Crystal record: MgSn2S2Se (I4/mmm)

MgSn2S2Se was derived from MgPb2S2Se (I4/mmm; itself made from PbS by substitution) by replacing Pb by Sn.

Structure relaxed by HSE06 in the program VASP. Relaxed separately: r2SCAN (VASP) and the machine-learned potential PET-OMAD-S.

Computing times, on virtual CPUs of a shared Intel Xeon server
Method | k-points | One run
HSE06 (VASP) | 3×3×3 | not given
r2SCAN (VASP) | 6×6×6 | not given
MGGAC (VASP) | 6×6×6 | not given
SCAN (GPAW) | 6×6×6 | 5.3 min on 8 CPUs
PBE0 (VASP) | 3×3×3 | not given
HSE06+BSE (VASP) | 7×7×7 | not given
PET-OMAD-S | n/a | under 1 s on 1 CPU
One run is the wall time to compute the 6-atom cell from scratch, at fixed geometry with those k-points, plus any analysis of its bands, orbitals and charges, which differs between methods. Semilocal runs correct the energies, forces and stresses of HSE06 (VASP) for a coarse k-mesh, and a single run's time leaves them out. The time of a method with +BSE in its name includes its semilocal bands and screening, but not the run whose gap it borrows.

A machine-learned potential finds that this structure, once disturbed, distorts and gains at least 18 meV per atom. The formation energy's elemental references include the S8 molecule. Optical values are for the mean permittivity over polarisations, from direct transitions, broadened by 0.1 eV or more, and lack excitons, local fields and phonons. They have a k-mesh of their own (12×12×12), which can leave them a few per cent off. For HSE06 they come from its own bands, often on a coarser mesh. The onset of absorption is not the band gap. In tests on known crystals, it was typically 23% too low in PBEsol and 8% too low in r2SCAN, but 9% too high with the hybrid HSE06. The HSE06 k-mesh is coarse, which can put its gap about 0.1 eV off.

data_MgSn2S2Se
_symmetry_space_group_name_H-M 'I4/mmm'
_symmetry_Int_Tables_number 139
_cell_length_a 4.029
_cell_length_b 4.029
_cell_length_c 17.661
_cell_angle_alpha 90
_cell_angle_beta 90
_cell_angle_gamma 90
loop_
_atom_site_label
_atom_site_fract_x
_atom_site_fract_y
_atom_site_fract_z
Mg1 0 0 0.5
S1 0 0 0.3572
Se1 0 0 0
Sn1 0 0 0.1583

Band gap (eV): HSE06 gives 0.84, r2SCAN gives 0.65
Formation energy (eV/atom): HSE06 gives −0.691, r2SCAN gives −0.749, PET-OMAD-S gives −0.724
Volume per atom (Å³): HSE06 gives 23.89, r2SCAN gives 23.91, PET-OMAD-S gives 22.77
Onset of strong absorption (10 per μm), in eV: HSE06 gives 1.62, r2SCAN gives 1.67
Reflectance at 589 nm (%): HSE06 gives 38.0, r2SCAN gives 44.1
Refractive index at 589 nm: HSE06 gives 4.01, r2SCAN gives 4.52

PBE0 typically makes a semiconductor's gap 0.5 eV too wide. The hybrid PBE0 in the program VASP disagrees on the band gap, giving 1.56 eV. Local-orbital PBEsol in the program GPAW disagrees on the band gap, giving 0.30 eV.

At 0 K, PBEsol in the program VASP finds it unstable against strain.